Relaxed structures: In2GaP2Sb

In In2GaP2Sb, one In atom in 12 (next to 3 P and 1 Sb) was replaced by Mg, Zn or Sn. All runs used one cell of 36 atoms, in which the atoms and the lattice relaxed.

In2GaP2Sb (Cm), relaxed in N12 (VASP):
{"group": "Cm", "cell": {"a": 13.884, "b": 4.162, "c": 5.929, "beta": 114.94}, "sites": [["Ga", "2a", 0.3459, 0, 0.3607], ["In", "2a", 0.1682, 0.5, 0.6321], ["In", "2a", 0.4848, 0.5, 0.0008], ["P", "2a", 0.3369, 0.5, 0.5635], ["P", "2a", 0.4905, 0, 0.2531], ["Sb", "2a", 0.1736, 0, 0.9398]]}

In2GaP2Sb (Cm), relaxed in r2SCAN+SOC (our DFT code):
{"group": "Cm", "cell": {"a": 13.988, "b": 4.196, "c": 5.974, "beta": 114.87}, "sites": [["Ga", "2a", 0.3456, 0, 0.3593], ["In", "2a", 0.1683, 0.5, 0.6334], ["In", "2a", 0.485, 0.5, 0.0005], ["P", "2a", 0.3369, 0.5, 0.5627], ["P", "2a", 0.4904, 0, 0.2537], ["Sb", "2a", 0.1738, 0, 0.9402]]}

Mg substituting for In (next to 3 P and 1 Sb) in In2GaP2Sb (Cm), 1 in 12, relaxed in r2SCAN (our DFT code):
36
Lattice="-7.0557 -6.1756 0.045 -7.0557 6.1756 0.045 5.2005 0 -10.9222" pbc="T T T"
In -1.713 -2.084 -10.696
In -1.713 2.084 -10.696
Mg -8.718 0 -10.601
P -2.428 -4.138 -9.383
P -2.428 0 -9.388
P -2.428 4.138 -9.383
In -4.962 -4.103 -9.284
In -4.987 0 -9.311
In -4.962 4.103 -9.284
Sb 1.191 0 -7.669
Sb -5.88 -2.051 -7.615
Sb -5.88 2.051 -7.615
Ga -1.453 -4.1 -7.257
Ga -1.43 0 -7.25
Ga -1.453 4.1 -7.257
P -1.875 -2.05 -6.022
P -8.934 0 -5.993
P -1.875 2.05 -6.022
In -4.328 -2.058 -5.261
In -4.328 2.058 -5.261
In -11.376 0 -5.218
P -5.032 -4.12 -3.917
P -5.045 0 -3.921
P -5.032 4.12 -3.917
In -0.54 -2.002 -3.841
In -7.599 0 -3.81
In -0.54 2.002 -3.841
Sb -8.445 -2.079 -2.152
Sb -8.445 2.079 -2.152
Sb -1.372 0 -2.099
Ga -4.007 -4.141 -1.777
Ga -3.991 0 -1.804
Ga -4.007 4.141 -1.777
P -4.471 -2.063 -0.58
P -4.471 2.063 -0.58
P -11.542 0 -0.538

Mg substituting for In (next to 3 P and 1 Sb) in In2GaP2Sb (Cm), 1 in 12, relaxed in PBEsol (our DFT code):
36
Lattice="-7.0248 -6.14 0.048 -7.0248 6.14 0.048 5.1826 0 -10.8824" pbc="T T T"
In -1.698 -2.072 -10.654
In -1.698 2.072 -10.654
Mg -8.657 0 -10.543
P -2.412 0 -9.355
P -2.419 -4.113 -9.346
In -4.956 0 -9.278
P -2.419 4.113 -9.346
In -4.94 -4.077 -9.248
In -4.94 4.077 -9.248
Sb -5.855 -2.036 -7.584
Sb 1.188 0 -7.639
Sb -5.855 2.036 -7.584
Ga -1.45 -4.074 -7.223
Ga -1.423 0 -7.219
Ga -1.45 4.074 -7.223
P -1.864 -2.036 -5.994
P -8.891 0 -5.965
P -1.864 2.036 -5.994
In -4.307 -2.046 -5.243
In -11.32 0 -5.195
In -4.307 2.046 -5.243
P -5.009 -4.096 -3.904
P -5.024 0 -3.907
P -5.009 4.096 -3.904
In -0.533 -1.983 -3.826
In -7.564 0 -3.792
In -0.533 1.983 -3.826
Sb -8.404 -2.071 -2.139
Sb -1.362 0 -2.073
Sb -8.404 2.071 -2.139
Ga -3.987 -4.113 -1.771
Ga -3.975 0 -1.796
Ga -3.987 4.113 -1.771
P -4.452 -2.05 -0.577
P -4.452 2.05 -0.577
P -11.484 0 -0.536

Mg substituting for In (next to 3 P and 1 Sb) in In2GaP2Sb (Cm), 1 in 12, relaxed in N12 (VASP):
36
Lattice="-6.9946 -6.1168 0.0453 -6.9946 6.1168 0.0453 5.1565 0 -10.845" pbc="T T T"
In -1.698 -2.064 -10.618
In -1.698 2.064 -10.618
Mg -8.614 0 -10.493
P -2.406 -4.1 -9.322
In -4.937 0 -9.257
P -2.405 0 -9.327
P -2.406 4.1 -9.322
In -4.915 -4.064 -9.228
In -4.915 4.064 -9.228
Sb -5.828 -2.031 -7.563
Sb 1.183 0 -7.615
Sb -5.828 2.031 -7.563
Ga -1.449 -4.06 -7.202
Ga -1.425 0 -7.195
Ga -1.449 4.06 -7.202
P -1.863 -2.029 -5.974
P -1.863 2.029 -5.974
P -8.857 0 -5.945
In -4.291 -2.038 -5.222
In -11.275 0 -5.177
In -4.291 2.038 -5.222
P -4.989 -4.081 -3.896
P -5 0 -3.897
P -4.989 4.081 -3.896
In -0.53 -1.972 -3.82
In -7.53 0 -3.787
In -0.53 1.972 -3.82
Sb -8.371 -2.065 -2.137
Sb -1.346 0 -2.058
Sb -8.371 2.065 -2.137
Ga -3.98 -4.098 -1.764
Ga -3.958 0 -1.789
Ga -3.98 4.098 -1.764
P -4.437 -2.042 -0.573
P -4.437 2.042 -0.573
P -11.443 0 -0.534

Mg substituting for In (next to 3 P and 1 Sb) in In2GaP2Sb (Cm), 1 in 12, relaxed in r2SCAN+SOC (our DFT code):
36
Lattice="-7.0528 -6.1763 0.0446 -7.0528 6.1763 0.0446 5.1978 0 -10.917" pbc="T T T"
In -1.713 -2.083 -10.691
In -1.713 2.083 -10.691
Mg -8.716 0 -10.597
P -2.428 -4.137 -9.38
P -2.427 0 -9.383
P -2.428 4.137 -9.38
In -4.96 -4.103 -9.278
In -4.986 0 -9.306
In -4.96 4.103 -9.278
Sb 1.191 0 -7.666
Sb -5.877 -2.052 -7.613
Sb -5.877 2.052 -7.613
Ga -1.453 -4.1 -7.254
Ga -1.453 4.1 -7.254
Ga -1.429 0 -7.245
P -1.875 -2.051 -6.019
P -8.931 0 -5.992
P -1.875 2.051 -6.019
In -4.327 -2.059 -5.26
In -4.327 2.059 -5.26
In -11.372 0 -5.216
P -5.031 -4.12 -3.916
P -5.042 0 -3.921
P -5.031 4.12 -3.916
In -0.54 -2.005 -3.838
In -7.595 0 -3.811
In -0.54 2.005 -3.838
Sb -8.441 -2.076 -2.152
Sb -8.441 2.076 -2.152
Sb -1.372 0 -2.1
Ga -4.006 -4.142 -1.776
Ga -3.99 0 -1.803
Ga -4.006 4.142 -1.776
P -4.469 -2.063 -0.579
P -4.469 2.063 -0.579
P -11.537 0 -0.537

Mg substituting for In (next to 3 P and 1 Sb) in In2GaP2Sb (Cm), 1 in 12, relaxed in HSE06 (our DFT code):
36
Lattice="-7.0521 -6.1767 0.046 -7.0521 6.1767 0.046 5.1995 0 -10.9232" pbc="T T T"
In -1.711 -2.083 -10.697
In -1.711 2.083 -10.697
Mg -8.711 0 -10.599
P -2.428 -4.135 -9.387
P -2.426 0 -9.394
P -2.428 4.135 -9.387
In -4.957 -4.104 -9.282
In -4.98 0 -9.31
In -4.957 4.104 -9.282
Sb 1.195 0 -7.669
Sb -5.873 -2.051 -7.616
Sb -5.873 2.051 -7.616
Ga -1.451 -4.101 -7.256
Ga -1.451 4.101 -7.256
Ga -1.428 0 -7.248
P -1.876 -2.051 -6.016
P -8.93 0 -5.986
P -1.876 2.051 -6.016
In -4.327 -2.058 -5.263
In -4.327 2.058 -5.263
In -11.371 0 -5.217
P -5.031 -4.121 -3.923
P -5.043 0 -3.927
P -5.031 4.121 -3.923
In -0.537 -2.004 -3.84
In -7.593 0 -3.808
In -0.537 2.004 -3.84
Sb -8.437 -2.079 -2.15
Sb -8.437 2.079 -2.15
Sb -1.369 0 -2.103
Ga -4.005 -4.141 -1.776
Ga -3.989 0 -1.802
Ga -4.005 4.141 -1.776
P -4.47 -2.063 -0.573
P -4.47 2.063 -0.573
P -11.533 0 -0.531

Zn substituting for In (next to 3 P and 1 Sb) in In2GaP2Sb (Cm), 1 in 12, relaxed in r2SCAN (our DFT code):
36
Lattice="-7.0289 -6.155 0.0369 -7.0289 6.155 0.0369 5.1687 0 -10.8741" pbc="T T T"
In -1.721 -2.091 -10.662
In -1.721 2.091 -10.662
Zn -8.707 0 -10.575
P -2.381 -4.212 -9.412
P -2.445 0 -9.364
P -2.381 4.212 -9.412
In -4.916 -4.111 -9.265
In -5.006 0 -9.286
In -4.916 4.111 -9.265
Sb -5.841 -2.062 -7.598
Sb 1.176 0 -7.636
Sb -5.841 2.062 -7.598
Ga -1.437 -4.106 -7.262
Ga -1.437 4.106 -7.262
Ga -1.444 0 -7.23
P -1.872 -2.055 -6.016
P -8.893 0 -5.982
P -1.872 2.055 -6.016
In -4.312 -2.058 -5.243
In -11.339 0 -5.206
In -4.312 2.058 -5.243
P -5.033 -4.105 -3.899
P -5 0 -3.9
P -5.033 4.105 -3.899
In -0.564 -2.001 -3.812
In -7.553 0 -3.803
In -0.564 2.001 -3.812
Sb -8.448 -2.05 -2.141
Sb -8.448 2.05 -2.141
Sb -1.311 0 -2.019
Ga -4.041 -4.144 -1.75
Ga -3.945 0 -1.785
Ga -4.041 4.144 -1.75
P -4.452 -2.053 -0.576
P -4.452 2.053 -0.576
P -11.625 0 -0.501

Zn substituting for In (next to 3 P and 1 Sb) in In2GaP2Sb (Cm), 1 in 12, relaxed in PBEsol (our DFT code):
36
Lattice="-6.9954 -6.1184 0.0385 -6.9954 6.1184 0.0385 5.1468 0 -10.8293" pbc="T T T"
In -1.708 -2.079 -10.616
In -1.708 2.079 -10.616
Zn -8.657 0 -10.524
P -2.366 -4.193 -9.379
P -2.366 4.193 -9.379
P -2.433 0 -9.329
In -4.889 -4.086 -9.228
In -4.978 0 -9.249
In -4.889 4.086 -9.228
Sb -5.813 -2.051 -7.563
Sb 1.171 0 -7.603
Sb -5.813 2.051 -7.563
Ga -1.433 -4.08 -7.23
Ga -1.44 0 -7.198
Ga -1.433 4.08 -7.23
P -1.861 -2.043 -5.988
P -8.847 0 -5.954
P -1.861 2.043 -5.988
In -4.288 -2.046 -5.22
In -11.28 0 -5.181
In -4.288 2.046 -5.22
P -5.01 -4.081 -3.883
P -4.975 0 -3.885
P -5.01 4.081 -3.883
In -0.56 -1.984 -3.797
In -7.513 0 -3.787
In -0.56 1.984 -3.797
Sb -8.409 -2.039 -2.128
Sb -8.409 2.039 -2.128
Sb -1.297 0 -1.994
Ga -3.923 0 -1.775
Ga -4.024 -4.12 -1.74
Ga -4.024 4.12 -1.74
P -4.43 -2.04 -0.572
P -4.43 2.04 -0.572
P -11.577 0 -0.493

Zn substituting for In (next to 3 P and 1 Sb) in In2GaP2Sb (Cm), 1 in 12, relaxed in N12 (VASP):
36
Lattice="-6.9715 -6.0986 0.0373 -6.9715 6.0986 0.0373 5.1274 0 -10.8023" pbc="T T T"
In -1.705 -2.069 -10.587
In -1.705 2.069 -10.587
Zn -8.63 0 -10.492
P -2.364 -4.165 -9.35
P -2.364 4.165 -9.35
P -2.423 0 -9.305
In -4.874 -4.072 -9.211
In -4.958 0 -9.23
In -4.874 4.072 -9.211
Sb 1.169 0 -7.584
Sb -5.793 -2.043 -7.546
Sb -5.793 2.043 -7.546
Ga -1.433 -4.066 -7.209
Ga -1.439 0 -7.177
Ga -1.433 4.066 -7.209
P -1.86 -2.035 -5.969
P -1.86 2.035 -5.969
P -8.823 0 -5.939
In -4.276 -2.038 -5.204
In -11.244 0 -5.168
In -4.276 2.038 -5.204
P -4.989 -4.069 -3.878
P -4.963 0 -3.88
P -4.989 4.069 -3.878
In -0.551 -1.975 -3.796
In -7.491 0 -3.785
In -0.551 1.975 -3.796
Sb -8.374 -2.036 -2.127
Sb -8.374 2.036 -2.127
Sb -1.299 0 -1.998
Ga -3.922 0 -1.773
Ga -4.009 -4.104 -1.739
Ga -4.009 4.104 -1.739
P -4.419 -2.034 -0.569
P -4.419 2.034 -0.569
P -11.524 0 -0.496

Zn substituting for In (next to 3 P and 1 Sb) in In2GaP2Sb (Cm), 1 in 12, relaxed in r2SCAN+SOC (our DFT code):
36
Lattice="-7.026 -6.156 0.0363 -7.026 6.156 0.0363 5.1655 0 -10.8684" pbc="T T T"
In -1.721 -2.091 -10.656
In -1.721 2.091 -10.656
Zn -8.705 0 -10.57
P -2.381 -4.212 -9.409
P -2.445 0 -9.36
P -2.381 4.212 -9.409
In -4.916 -4.111 -9.26
In -5.005 0 -9.281
In -4.916 4.111 -9.26
Sb -5.838 -2.062 -7.596
Sb 1.176 0 -7.634
Sb -5.838 2.062 -7.596
Ga -1.436 -4.106 -7.258
Ga -1.436 4.106 -7.258
Ga -1.444 0 -7.226
P -1.872 -2.055 -6.013
P -8.89 0 -5.98
P -1.872 2.055 -6.013
In -4.311 -2.058 -5.241
In -11.335 0 -5.205
In -4.311 2.058 -5.241
P -5.031 -4.106 -3.898
P -4.998 0 -3.9
P -5.031 4.106 -3.898
In -0.564 -2.001 -3.811
In -7.55 0 -3.802
In -0.564 2.001 -3.811
Sb -8.444 -2.051 -2.141
Sb -8.444 2.051 -2.141
Sb -1.311 0 -2.019
Ga -3.944 0 -1.783
Ga -4.039 -4.144 -1.749
Ga -4.039 4.144 -1.749
P -4.45 -2.054 -0.576
P -4.45 2.054 -0.576
P -11.62 0 -0.502

Zn substituting for In (next to 3 P and 1 Sb) in In2GaP2Sb (Cm), 1 in 12, relaxed in HSE06 (our DFT code):
36
Lattice="-7.0284 -6.1589 0.0387 -7.0284 6.1589 0.0387 5.171 0 -10.8805" pbc="T T T"
In -1.719 -2.09 -10.666
In -1.719 2.09 -10.666
Zn -8.705 0 -10.581
P -2.387 -4.201 -9.413
P -2.442 0 -9.372
P -2.387 4.201 -9.413
In -4.918 -4.111 -9.265
In -4.999 0 -9.285
In -4.918 4.111 -9.265
Sb -5.838 -2.062 -7.6
Sb 1.182 0 -7.641
Sb -5.838 2.062 -7.6
Ga -1.437 -4.106 -7.261
Ga -1.437 4.106 -7.261
Ga -1.44 0 -7.231
P -1.873 -2.055 -6.011
P -8.894 0 -5.977
P -1.873 2.055 -6.011
In -4.313 -2.058 -5.246
In -11.339 0 -5.207
In -4.313 2.058 -5.246
P -5.03 -4.108 -3.907
P -5.005 0 -3.909
P -5.03 4.108 -3.907
In -0.558 -2.003 -3.816
In -7.554 0 -3.803
In -0.558 2.003 -3.816
Sb -8.439 -2.054 -2.141
Sb -8.439 2.054 -2.141
Sb -1.316 0 -2.032
Ga -4.034 -4.144 -1.752
Ga -3.949 0 -1.786
Ga -4.034 4.144 -1.752
P -4.453 -2.055 -0.57
P -4.453 2.055 -0.57
P -11.607 0 -0.499

Sn substituting for In (next to 3 P and 1 Sb) in In2GaP2Sb (Cm), 1 in 12, relaxed in r2SCAN (our DFT code):
36
Lattice="-7.0215 -6.381 0.0055 -7.0215 6.381 0.0055 5.1153 0 -10.7228" pbc="T T T"
In -1.772 -2.106 -10.56
Sn -8.809 0 -10.553
In -1.772 2.106 -10.56
P -2.46 -4.25 -9.267
P -2.474 0 -9.258
P -2.46 4.25 -9.267
In 1.976 -2.114 -9.125
In -5.038 0 -9.107
In 1.976 2.114 -9.125
Sb -5.847 -2.133 -7.546
Sb 1.157 0 -7.54
Sb -5.847 2.133 -7.546
Ga -1.433 -4.263 -7.108
Ga -1.457 0 -7.117
Ga -1.433 4.263 -7.108
P -1.881 -2.129 -5.971
P -8.898 0 -5.958
P -1.881 2.129 -5.971
In -4.317 -2.125 -5.18
In -11.341 0 -5.172
In -4.317 2.125 -5.18
P -5.017 -4.25 -3.904
P -5.002 0 -3.895
P -5.017 4.25 -3.904
In -7.575 -4.218 -3.766
In -7.574 0 -3.758
In -7.575 4.218 -3.766
Sb -8.441 -2.113 -2.18
Sb -1.41 0 -2.225
Sb -8.441 2.113 -2.18
Ga -4.039 -4.227 -1.756
Ga -4.039 4.227 -1.756
Ga -4.038 0 -1.732
P -4.446 -2.12 -0.602
P -11.476 0 -0.606
P -4.446 2.12 -0.602

Sn substituting for In (next to 3 P and 1 Sb) in In2GaP2Sb (Cm), 1 in 12, relaxed in PBEsol (our DFT code):
36
Lattice="-6.9853 -6.354 0.0058 -6.9853 6.354 0.0058 5.0894 0 -10.6681" pbc="T T T"
In -1.759 -2.096 -10.503
Sn -8.761 0 -10.496
In -1.759 2.096 -10.503
P -2.447 -4.226 -9.221
P -2.463 0 -9.213
P -2.447 4.226 -9.221
In 1.97 -2.104 -9.079
In -5.013 0 -9.063
In 1.97 2.104 -9.079
Sb -5.816 -2.125 -7.506
Sb 1.151 0 -7.5
Sb -5.816 2.125 -7.506
Ga -1.429 -4.245 -7.068
Ga -1.454 0 -7.077
Ga -1.429 4.245 -7.068
P -1.869 -2.119 -5.942
P -8.849 0 -5.929
P -1.869 2.119 -5.942
In -4.292 -2.116 -5.151
In -4.292 2.116 -5.151
In -11.28 0 -5.143
P -4.992 -4.232 -3.89
P -4.978 0 -3.879
P -4.992 4.232 -3.89
In -7.536 -4.198 -3.747
In -7.534 0 -3.741
In -7.536 4.198 -3.747
Sb -8.399 -2.103 -2.166
Sb -1.406 0 -2.217
Sb -8.399 2.103 -2.166
Ga -4.023 -4.21 -1.745
Ga -4.022 0 -1.72
Ga -4.023 4.21 -1.745
P -4.421 -2.111 -0.599
P -11.41 0 -0.606
P -4.421 2.111 -0.599

Sn substituting for In (next to 3 P and 1 Sb) in In2GaP2Sb (Cm), 1 in 12, relaxed in N12 (VASP):
36
Lattice="-6.967 -6.3169 0.0071 -6.967 6.3169 0.0071 5.0781 0 -10.6635" pbc="T T T"
In -1.755 -2.083 -10.492
Sn -8.736 0 -10.482
In -1.755 2.083 -10.492
P -2.441 -4.195 -9.214
P -2.454 0 -9.207
P -2.441 4.195 -9.214
In 1.97 -2.096 -9.079
In -4.992 0 -9.062
In 1.97 2.096 -9.079
Sb -5.802 -2.11 -7.501
Sb 1.153 0 -7.5
Sb -5.802 2.11 -7.501
Ga -1.431 -4.216 -7.067
Ga -1.448 0 -7.076
Ga -1.431 4.216 -7.067
P -1.869 -2.106 -5.928
P -8.834 0 -5.918
P -1.869 2.106 -5.928
In -4.284 -2.103 -5.149
In -11.253 0 -5.14
In -4.284 2.103 -5.149
P -4.977 -4.207 -3.886
P -4.97 0 -3.877
P -4.977 4.207 -3.886
In -7.511 -4.179 -3.75
In -7.511 4.179 -3.75
In -7.515 0 -3.744
Sb -8.365 -2.095 -2.165
Sb -1.397 0 -2.215
Sb -8.365 2.095 -2.165
Ga -4.004 -4.188 -1.751
Ga -4.004 4.188 -1.751
Ga -4.01 0 -1.728
P -4.413 -2.1 -0.59
P -11.38 0 -0.595
P -4.413 2.1 -0.59

Sn substituting for In (next to 3 P and 1 Sb) in In2GaP2Sb (Cm), 1 in 12, relaxed in r2SCAN+SOC (our DFT code):
36
Lattice="-7.0207 -6.3766 0.0055 -7.0207 6.3766 0.0055 5.1147 0 -10.7229" pbc="T T T"
In -1.772 -2.105 -10.559
Sn -8.808 0 -10.552
In -1.772 2.105 -10.559
P -2.46 -4.245 -9.266
P -2.474 0 -9.258
P -2.46 4.245 -9.266
In 1.977 -2.113 -9.125
In -5.036 0 -9.108
In 1.977 2.113 -9.125
Sb -5.847 -2.131 -7.546
Sb 1.158 0 -7.541
Sb -5.847 2.131 -7.546
Ga -1.433 -4.26 -7.108
Ga -1.456 0 -7.118
Ga -1.433 4.26 -7.108
P -1.882 -2.127 -5.97
P -8.897 0 -5.957
P -1.882 2.127 -5.97
In -4.318 -2.123 -5.181
In -11.341 0 -5.174
In -4.318 2.123 -5.181
P -5.017 -4.247 -3.905
P -5.004 0 -3.895
P -5.017 4.247 -3.905
In -7.574 -4.216 -3.767
In -7.575 0 -3.757
In -7.574 4.216 -3.767
Sb -8.438 -2.114 -2.179
Sb -1.41 0 -2.225
Sb -8.438 2.114 -2.179
Ga -4.036 -4.225 -1.758
Ga -4.036 4.225 -1.758
Ga -4.037 0 -1.734
P -4.446 -2.118 -0.601
P -11.474 0 -0.605
P -4.446 2.118 -0.601

Sn substituting for In (next to 3 P and 1 Sb) in In2GaP2Sb (Cm), 1 in 12, relaxed in HSE06 (our DFT code):
36
Lattice="-7.0285 -6.3578 0.007 -7.0285 6.3578 0.007 5.1226 0 -10.754" pbc="T T T"
In -1.775 -2.104 -10.592
Sn -8.821 0 -10.597
In -1.775 2.104 -10.592
P -2.463 -4.243 -9.293
P -2.471 0 -9.285
P -2.463 4.243 -9.293
In 1.982 -2.106 -9.148
In -5.034 0 -9.128
In 1.982 2.106 -9.148
Sb -5.849 -2.125 -7.565
Sb 1.162 0 -7.561
Sb -5.849 2.125 -7.565
Ga -1.433 -4.249 -7.128
Ga -1.455 0 -7.135
Ga -1.433 4.249 -7.128
P -1.885 -2.121 -5.977
P -8.91 0 -5.961
P -1.885 2.121 -5.977
In -4.323 -2.118 -5.199
In -11.355 0 -5.192
In -4.323 2.118 -5.199
P -5.024 -4.236 -3.917
P -5.014 0 -3.91
P -5.024 4.236 -3.917
In -7.582 -4.205 -3.778
In -7.583 0 -3.767
In -7.582 4.205 -3.778
Sb -8.44 -2.108 -2.184
Sb -1.414 0 -2.239
Sb -8.44 2.108 -2.184
Ga -4.031 -4.213 -1.768
Ga -4.031 4.213 -1.768
Ga -4.04 0 -1.745
P -4.453 -2.113 -0.59
P -11.489 0 -0.588
P -4.453 2.113 -0.59
